Relaxed structures: Mo2CoNi2Si4

Films of Mo2CoNi2Si4 with (10-10) faces were cut to different thicknesses. Each has the bulk's composition, and bare surfaces. Indices refer to the conventional cell of the ordered crystal (P-3m1). The in-plane lattice was held at the bulk's, and all atoms relaxed.

The (10-10) surface of Mo2CoNi2Si4 (P-3m1), 6.5 Å film, relaxed in r2SCAN:
18
Lattice="3.7766 0 0 0 10.0734 0 0 0 18.4338" pbc="T T F"
Ni 0 8.708 6.422
Si 0 0.92 6.507
Si 0 5.958 7.015
Mo 1.888 7.494 7.413
Mo 1.888 2.407 7.55
Co 1.888 4.821 7.671
Si 0 9.274 8.58
Ni 0 1.541 8.769
Si 0 3.975 8.789
Si 1.888 6.099 9.645
Ni 1.888 8.532 9.664
Si 1.888 0.8 9.854
Co 0 5.252 10.763
Mo 0 7.667 10.884
Mo 0 2.579 11.021
Si 1.888 4.115 11.419
Si 1.888 9.154 11.927
Ni 1.888 1.366 12.012

The (10-10) surface of Mo2CoNi2Si4 (P-3m1), 6.5 Å film, relaxed in PBEsol:
18
Lattice="3.7642 0 0 0 10.0457 0 0 0 18.4338" pbc="T T F"
Ni 0 8.686 6.416
Si 0 0.919 6.504
Si 0 5.963 7.053
Mo 1.882 7.501 7.421
Mo 1.882 2.405 7.566
Co 1.882 4.82 7.678
Si 0 9.237 8.579
Ni 0 1.531 8.766
Si 0 3.952 8.792
Si 1.882 6.094 9.642
Ni 1.882 8.514 9.667
Si 1.882 0.809 9.855
Co 0 5.225 10.756
Mo 0 7.641 10.868
Mo 0 2.545 11.013
Si 1.882 4.083 11.38
Si 1.882 9.126 11.93
Ni 1.882 1.36 12.017

The (10-10) surface of Mo2CoNi2Si4 (P-3m1), 9.8 Å film, relaxed in r2SCAN:
27
Lattice="3.7766 0 0 0 10.0734 0 0 0 21.6941" pbc="T T F"
Ni 0 8.453 6.392
Si 0 0.738 6.585
Si 0 5.857 7.175
Mo 1.888 2.225 7.565
Co 1.888 4.6 7.732
Mo 1.888 7.377 7.787
Si 0 9.152 8.423
Ni 0 1.279 8.937
Si 0 3.724 8.856
Ni 1.888 9.546 9.621
Si 1.888 5.738 9.715
Si 1.888 1.696 10.087
Mo 0 7.47 10.258
Co 0 5.037 10.847
Mo 0 2.603 11.436
Si 1.888 8.377 11.608
Si 1.888 4.336 11.98
Ni 1.888 0.527 12.073
Si 0 6.35 12.838
Ni 0 8.795 12.757
Si 0 0.922 13.271
Mo 1.888 2.696 13.907
Co 1.888 5.473 13.962
Mo 1.888 7.848 14.129
Si 0 4.216 14.519
Si 0 9.336 15.109
Ni 0 1.621 15.302

The (10-10) surface of Mo2CoNi2Si4 (P-3m1), 9.8 Å film, relaxed in PBEsol:
27
Lattice="3.7642 0 0 0 10.0457 0 0 0 21.6941" pbc="T T F"
Ni 0 8.429 6.41
Si 0 0.743 6.595
Si 0 5.852 7.234
Mo 1.882 2.219 7.585
Co 1.882 4.588 7.75
Mo 1.882 7.378 7.802
Si 0 9.137 8.436
Si 0 3.698 8.876
Ni 0 1.276 8.96
Ni 1.882 9.527 9.63
Si 1.882 5.732 9.723
Si 1.882 1.713 10.095
Mo 0 7.448 10.243
Co 0 5.023 10.847
Mo 0 2.598 11.451
Si 1.882 8.332 11.599
Si 1.882 4.314 11.971
Ni 1.882 0.519 12.064
Ni 0 8.77 12.734
Si 0 6.347 12.818
Si 0 0.909 13.258
Mo 1.882 2.668 13.892
Co 1.882 5.458 13.944
Mo 1.882 7.826 14.109
Si 0 4.194 14.46
Si 0 9.303 15.099
Ni 0 1.616 15.284

The (10-10) surface of Mo2CoNi2Si4 (P-3m1), 13.0 Å film, relaxed in r2SCAN:
36
Lattice="3.7766 0 0 0 10.0734 0 0 0 24.9544" pbc="T T F"
Si 0 0.798 6.474
Ni 0 8.553 6.518
Si 0 5.985 6.982
Mo 1.888 2.367 7.405
Co 1.888 4.771 7.607
Mo 1.888 7.43 7.702
Si 0 9.328 8.586
Ni 0 1.632 8.705
Si 0 3.985 8.653
Si 1.888 5.848 9.712
Ni 1.888 8.795 9.741
Si 1.888 0.951 9.79
Mo 0 7.526 10.585
Mo 0 2.543 10.942
Co 0 4.859 10.858
Si 1.888 9.263 11.892
Ni 1.888 1.587 12.021
Si 1.888 4.1 12.084
Si 0 5.974 12.87
Ni 0 8.487 12.933
Si 0 0.811 13.062
Mo 1.888 7.531 14.013
Co 1.888 5.215 14.097
Mo 1.888 2.548 14.369
Ni 0 1.278 15.213
Si 0 4.225 15.242
Si 0 9.122 15.165
Ni 1.888 8.441 16.25
Si 1.888 6.088 16.302
Si 1.888 0.745 16.369
Mo 0 2.644 17.253
Co 0 5.302 17.348
Mo 0 7.706 17.549
Si 1.888 4.088 17.972
Ni 1.888 1.521 18.437
Si 1.888 9.275 18.48

The (10-10) surface of Mo2CoNi2Si4 (P-3m1), 13.0 Å film, relaxed in PBEsol:
36
Lattice="3.7642 0 0 0 10.0457 0 0 0 24.9544" pbc="T T F"
Si 0 0.803 6.488
Ni 0 8.537 6.518
Si 0 5.98 7.04
Mo 1.882 2.372 7.44
Co 1.882 4.774 7.64
Mo 1.882 7.437 7.699
Si 0 9.294 8.596
Ni 0 1.617 8.718
Si 0 3.96 8.681
Si 1.882 5.856 9.74
Ni 1.882 8.764 9.738
Si 1.882 0.953 9.805
Mo 0 7.498 10.608
Co 0 4.857 10.863
Mo 0 2.532 10.954
Si 1.882 9.224 11.887
Ni 1.882 1.568 12.026
Si 1.882 4.072 12.083
Si 0 5.974 12.871
Ni 0 8.478 12.928
Si 0 0.822 13.067
Mo 1.882 7.513 14
Co 1.882 5.188 14.092
Mo 1.882 2.547 14.346
Si 0 9.092 15.149
Ni 0 1.282 15.217
Si 0 4.19 15.215
Ni 1.882 8.429 16.236
Si 1.882 6.086 16.273
Si 1.882 0.752 16.358
Mo 0 2.609 17.256
Co 0 5.271 17.315
Mo 0 7.673 17.515
Si 1.882 4.066 17.914
Ni 1.882 1.508 18.437
Si 1.882 9.243 18.467
